Relaxed structures: Ga2GeSe

Hydrostatic pressure was applied to Ga2GeSe. The atoms and the lattice relaxed at each pressure.

Ga2GeSe (I-42d), relaxed in PBEsol+D3(BJ) (VASP):
{"group": "I-42d", "cell": {"a": 5.665, "c": 11.448}, "sites": [["Ga", "8d", 0.2313, 0.75, 0.125], ["Ge", "4a", 0, 0, 0], ["Se", "4b", 0, 0, 0.5]]}

Ga2GeSe (I-42d), at 2 GPa, relaxed in HSE06 (our DFT code):
{"group": "I-42d", "cell": {"a": 5.689, "c": 11.504}, "sites": [["Ga", "8d", 0.2302, 0.75, 0.125], ["Ge", "4a", 0, 0, 0], ["Se", "4b", 0, 0, 0.5]]}

Ga2GeSe (I-42d), at 2 GPa, relaxed in PBEsol (our DFT code):
{"group": "I-42d", "cell": {"a": 5.656, "c": 11.431}, "sites": [["Ga", "8d", 0.2309, 0.75, 0.125], ["Ge", "4a", 0, 0, 0], ["Se", "4b", 0, 0, 0.5]]}

Ga2GeSe (I-42d), at 2 GPa, relaxed in r2SCAN (our DFT code):
{"group": "I-42d", "cell": {"a": 5.669, "c": 11.462}, "sites": [["Ga", "8d", 0.2292, 0.75, 0.125], ["Ge", "4a", 0, 0, 0], ["Se", "4b", 0, 0, 0.5]]}

Ga2GeSe (I-42d), at 2 GPa, relaxed in PBEsol+D3(BJ) (VASP):
{"group": "I-42d", "cell": {"a": 5.608, "c": 11.334}, "sites": [["Ga", "8d", 0.232, 0.75, 0.125], ["Ge", "4a", 0, 0, 0], ["Se", "4b", 0, 0, 0.5]]}

Ga2GeSe (I-42d), at 4 GPa, relaxed in HSE06 (our DFT code):
{"group": "I-42d", "cell": {"a": 5.636, "c": 11.397}, "sites": [["Ga", "8d", 0.231, 0.75, 0.125], ["Ge", "4a", 0, 0, 0], ["Se", "4b", 0, 0, 0.5]]}

Ga2GeSe (I-42d), at 4 GPa, relaxed in PBEsol (our DFT code):
{"group": "I-42d", "cell": {"a": 5.603, "c": 11.325}, "sites": [["Ga", "8d", 0.2316, 0.75, 0.125], ["Ge", "4a", 0, 0, 0], ["Se", "4b", 0, 0, 0.5]]}

Ga2GeSe (I-42d), at 4 GPa, relaxed in r2SCAN (our DFT code):
{"group": "I-42d", "cell": {"a": 5.617, "c": 11.358}, "sites": [["Ga", "8d", 0.23, 0.75, 0.125], ["Ge", "4a", 0, 0, 0], ["Se", "4b", 0, 0, 0.5]]}

Ga2GeSe (I-42d), at 4 GPa, relaxed in PBEsol+D3(BJ) (VASP):
{"group": "I-42d", "cell": {"a": 5.559, "c": 11.236}, "sites": [["Ga", "8d", 0.2327, 0.75, 0.125], ["Ge", "4a", 0, 0, 0], ["Se", "4b", 0, 0, 0.5]]}

Ga2GeSe (I-42d), at 6 GPa, relaxed in HSE06 (our DFT code):
{"group": "I-42d", "cell": {"a": 5.589, "c": 11.303}, "sites": [["Ga", "8d", 0.2317, 0.75, 0.125], ["Ge", "4a", 0, 0, 0], ["Se", "4b", 0, 0, 0.5]]}

Ga2GeSe (I-42d), at 6 GPa, relaxed in PBEsol (our DFT code):
{"group": "I-42d", "cell": {"a": 5.556, "c": 11.23}, "sites": [["Ga", "8d", 0.2323, 0.75, 0.125], ["Ge", "4a", 0, 0, 0], ["Se", "4b", 0, 0, 0.5]]}

Ga2GeSe (I-42d), at 6 GPa, relaxed in r2SCAN (our DFT code):
{"group": "I-42d", "cell": {"a": 5.572, "c": 11.265}, "sites": [["Ga", "8d", 0.2307, 0.75, 0.125], ["Ge", "4a", 0, 0, 0], ["Se", "4b", 0, 0, 0.5]]}

Ga2GeSe (I-42d), at 6 GPa, relaxed in PBEsol+D3(BJ) (VASP):
{"group": "I-42d", "cell": {"a": 5.515, "c": 11.147}, "sites": [["Ga", "8d", 0.2334, 0.75, 0.125], ["Ge", "4a", 0, 0, 0], ["Se", "4b", 0, 0, 0.5]]}

Ga2GeSe (I-42d), at 8 GPa, relaxed in HSE06 (our DFT code):
{"group": "I-42d", "cell": {"a": 5.547, "c": 11.218}, "sites": [["Ga", "8d", 0.2324, 0.75, 0.125], ["Ge", "4a", 0, 0, 0], ["Se", "4b", 0, 0, 0.5]]}

Ga2GeSe (I-42d), at 8 GPa, relaxed in PBEsol (our DFT code):
{"group": "I-42d", "cell": {"a": 5.514, "c": 11.145}, "sites": [["Ga", "8d", 0.2329, 0.75, 0.125], ["Ge", "4a", 0, 0, 0], ["Se", "4b", 0, 0, 0.5]]}

Ga2GeSe (I-42d), at 8 GPa, relaxed in r2SCAN (our DFT code):
{"group": "I-42d", "cell": {"a": 5.53, "c": 11.182}, "sites": [["Ga", "8d", 0.2313, 0.75, 0.125], ["Ge", "4a", 0, 0, 0], ["Se", "4b", 0, 0, 0.5]]}

Ga2GeSe (I-42d), at 8 GPa, relaxed in PBEsol+D3(BJ) (VASP):
{"group": "I-42d", "cell": {"a": 5.476, "c": 11.067}, "sites": [["Ga", "8d", 0.234, 0.75, 0.125], ["Ge", "4a", 0, 0, 0], ["Se", "4b", 0, 0, 0.5]]}
